HfNiSi (F-43m)

The starting structure is that of NiSi2 (Fm-3m), with 1/2 of the Si replaced by Hf in one ordered arrangement.

PBEsol: plane-wave DFT (VASP), gave the structure
G0W0@PBE: many-body GW (VASP), at the PBEsol geometry
SevenNet-0: machine-learned potential, relaxed for itself
r2SCAN: meta-GGA DFT (GPAW), at the PBEsol geometry

Computing times, on virtual CPUs of a shared server
Method | k-points | One run
PBEsol (VASP) | 8×8×8 | not given
r2SCAN (GPAW) | 8×8×8 | 98 s on 2 CPUs
PBE0 (VASP) | 5×5×5 | not given
G0W0@PBE (VASP) | 4×4×4 | not given
SevenNet-0 | n/a | under 1 s on 1 CPU
One run is the wall time to compute the 3-atom cell from scratch, at fixed geometry with those k-points, plus any analysis of its bands, orbitals and charges, which differs between methods.

The G0W0@PBE gap is rough, as its k-mesh is coarse. The properties listed below are for a state with no moment on Ni. In PBEsol, the valence edge lies off the points of symmetry and was only roughly located, which at times puts the hole mass 10% or more off.

data_HfNiSi
_symmetry_space_group_name_H-M 'F-43m'
_symmetry_Int_Tables_number 216
_cell_length_a 5.72
_cell_length_b 5.72
_cell_length_c 5.72
_cell_angle_alpha 90
_cell_angle_beta 90
_cell_angle_gamma 90
loop_
_atom_site_label
_atom_site_fract_x
_atom_site_fract_y
_atom_site_fract_z
Si1 0.25 0.25 0.75
Ni1 0 0 0
Hf1 0.25 0.25 0.25

Property | Method and value
Band gap (eV) | PBEsol gives 0.71, G0W0@PBE gives 1.32, r2SCAN gives 0.87
Formation energy (eV/atom) | PBEsol gives −0.857, SevenNet-0 gives −0.743
Volume per atom (Å³) | PBEsol gives 15.60, SevenNet-0 gives 16.30
Bulk modulus (GPa) | PBEsol gives 168, SevenNet-0 gives 152
Harmonic-mean electron mass (m_e) | PBEsol gives 0.599, r2SCAN gives 0.657
Harmonic-mean hole mass (m_e) | PBEsol gives 0.72, r2SCAN gives 0.64
Shear modulus (GPa) | PBEsol gives 95, SevenNet-0 gives 45
Debye temperature from elasticity (K) | PBEsol gives 421, SevenNet-0 gives 296
Highest TO phonon at Γ (cm⁻¹) | PBEsol gives 311, SevenNet-0 gives 262

In PBEsol the gap is indirect; the valence edge is mainly Hf d; the conduction edge is mainly Ni d and Hf d.

At 0 K, PBEsol finds no imaginary vibration at the zone centre.